Relaxed structures: Sn3SiO8

In Sn3SiO8 at 10 GPa, every Sn atom was replaced by Ge, Zr or Hf. Each began in the structure of Sn3SiO8, and the atoms and the lattice relaxed at 10 GPa within its symmetry.

Ge3SiO8 (P2/m), at 10 GPa, relaxed in r2SCAN (VASP):
{"group": "P2/m", "cell": {"a": 4.291, "b": 2.807, "c": 8.607, "beta": 90.33}, "sites": [["Ge", "1c", 0, 0, 0.5], ["Ge", "2n", 0.499, 0.5, 0.243], ["O", "2m", 0.293, 0, 0.144], ["O", "2m", 0.3054, 0, 0.6571], ["O", "2n", 0.1867, 0.5, 0.9082], ["O", "2n", 0.1975, 0.5, 0.4009], ["Si", "1a", 0, 0, 0]]}

Ge3SiO8 (P2/m), at 10 GPa, relaxed in PBEsol (VASP):
{"group": "P2/m", "cell": {"a": 4.296, "b": 2.816, "c": 8.621, "beta": 90.32}, "sites": [["Ge", "1c", 0, 0, 0.5], ["Ge", "2n", 0.4992, 0.5, 0.243], ["O", "2m", 0.2931, 0, 0.1443], ["O", "2m", 0.3053, 0, 0.6573], ["O", "2n", 0.1866, 0.5, 0.9084], ["O", "2n", 0.1976, 0.5, 0.4011], ["Si", "1a", 0, 0, 0]]}

Zr3SiO8 (P2/m), at 10 GPa, relaxed in r2SCAN (VASP):
{"group": "P2/m", "cell": {"a": 4.597, "b": 3.122, "c": 9.311, "beta": 91.54}, "sites": [["O", "2m", 0.2532, 0, 0.1342], ["O", "2m", 0.3051, 0, 0.6696], ["O", "2n", 0.1864, 0.5, 0.9191], ["O", "2n", 0.2088, 0.5, 0.4023], ["Si", "1a", 0, 0, 0], ["Zr", "1c", 0, 0, 0.5], ["Zr", "2n", 0.4918, 0.5, 0.2296]]}

Zr3SiO8 (P2/m), at 10 GPa, relaxed in PBEsol (VASP):
{"group": "P2/m", "cell": {"a": 4.585, "b": 3.108, "c": 9.293, "beta": 91.45}, "sites": [["O", "2m", 0.2527, 0, 0.1364], ["O", "2m", 0.3012, 0, 0.6706], ["O", "2n", 0.1884, 0.5, 0.9198], ["O", "2n", 0.2127, 0.5, 0.4041], ["Si", "1a", 0, 0, 0], ["Zr", "1c", 0, 0, 0.5], ["Zr", "2n", 0.4924, 0.5, 0.2303]]}

Hf3SiO8 (P2/m), at 10 GPa, relaxed in r2SCAN (VASP):
{"group": "P2/m", "cell": {"a": 4.566, "b": 3.079, "c": 9.24, "beta": 91.4}, "sites": [["Hf", "1c", 0, 0, 0.5], ["Hf", "2n", 0.4929, 0.5, 0.2314], ["O", "2m", 0.2622, 0, 0.1333], ["O", "2m", 0.3051, 0, 0.667], ["O", "2n", 0.1832, 0.5, 0.9161], ["O", "2n", 0.2068, 0.5, 0.4009], ["Si", "1a", 0, 0, 0]]}

Hf3SiO8 (P2/m), at 10 GPa, relaxed in PBEsol (VASP):
{"group": "P2/m", "cell": {"a": 4.562, "b": 3.072, "c": 9.237, "beta": 91.32}, "sites": [["Hf", "1c", 0, 0, 0.5], ["Hf", "2n", 0.4935, 0.5, 0.2318], ["O", "2m", 0.2626, 0, 0.1344], ["O", "2m", 0.3023, 0, 0.6676], ["O", "2n", 0.1838, 0.5, 0.9163], ["O", "2n", 0.2097, 0.5, 0.4022], ["Si", "1a", 0, 0, 0]]}
